BiInSb2S6 (Cm)

BiInSb2S6 was built from BiInSb2Te6 (Cm; itself made from Bi2Te3 by substitution) by replacing Te by S.

Structure relaxed by r2SCAN+D3(BJ) in our DFT code. Also run on that structure: the hybrid HSE06+D3(BJ) (VASP). Relaxed separately: rVV10 (our DFT code).

Computing times, on virtual CPUs of a shared AMD EPYC server
Method | k-points | One run
r2SCAN+D3(BJ) (our DFT code) | 6×4×6 | 2 min on 1 CPU
rVV10 (our DFT code) | 6×4×6 | 85 s on 1 CPU
v2-sregTM (VASP) | 6×4×6 | not given
HSE06+D3(BJ) (VASP) | 3×2×3 | not given
One run is the wall time to compute the 10-atom cell from scratch, at fixed geometry with those k-points, plus any analysis of its bands, orbitals and charges, which differs between methods.

Spin-orbit coupling is left out of the properties listed below, though the crystal holds Bi and Sb. The formation energy's elemental references include the S8 molecule.

The crystal is monoclinic (Cm). Its primitive cell in extended XYZ format, in Å:
10
Lattice="0 3.8795 0 -0.7874 0 6.7846 9.3198 -1.9397 -0.0196" pbc="T T T"
In 1.614 1.94 1.346
Sb 6.761 0 5.449
Sb 1.337 0 4.712
S 2.833 0 2.624
S 0.12 0 0.172
S 5.973 0 0.588
S 2.476 1.94 6.045
S -0.31 1.94 3.259
S 5.558 1.94 4.249
Bi 7.374 1.94 2.008

In has 6 S at 2.62 to 2.72 Å; Bi has 6 S at 2.78 to 2.88 Å; Sb has 6 S at 2.49 to 3.15 Å.

At 0 K, r2SCAN+D3(BJ) finds no imaginary vibration at the zone centre.

Band gap (eV): r2SCAN+D3(BJ) gives 1.05, HSE06+D3(BJ) gives 1.37, rVV10 gives 0.75
Formation energy (eV/atom): r2SCAN+D3(BJ) gives −0.494, rVV10 gives −0.469
Volume per atom (Å³): r2SCAN+D3(BJ) gives 24.52, rVV10 gives 25.26
Bulk modulus (GPa): rVV10 gives 36
Harmonic-mean electron mass (m_e): r2SCAN+D3(BJ) gives 0.353, rVV10 gives 0.345
Harmonic-mean hole mass (m_e): r2SCAN+D3(BJ) gives 0.74

In r2SCAN+D3(BJ) the gap is indirect; the valence edge is mainly S p and Sb s.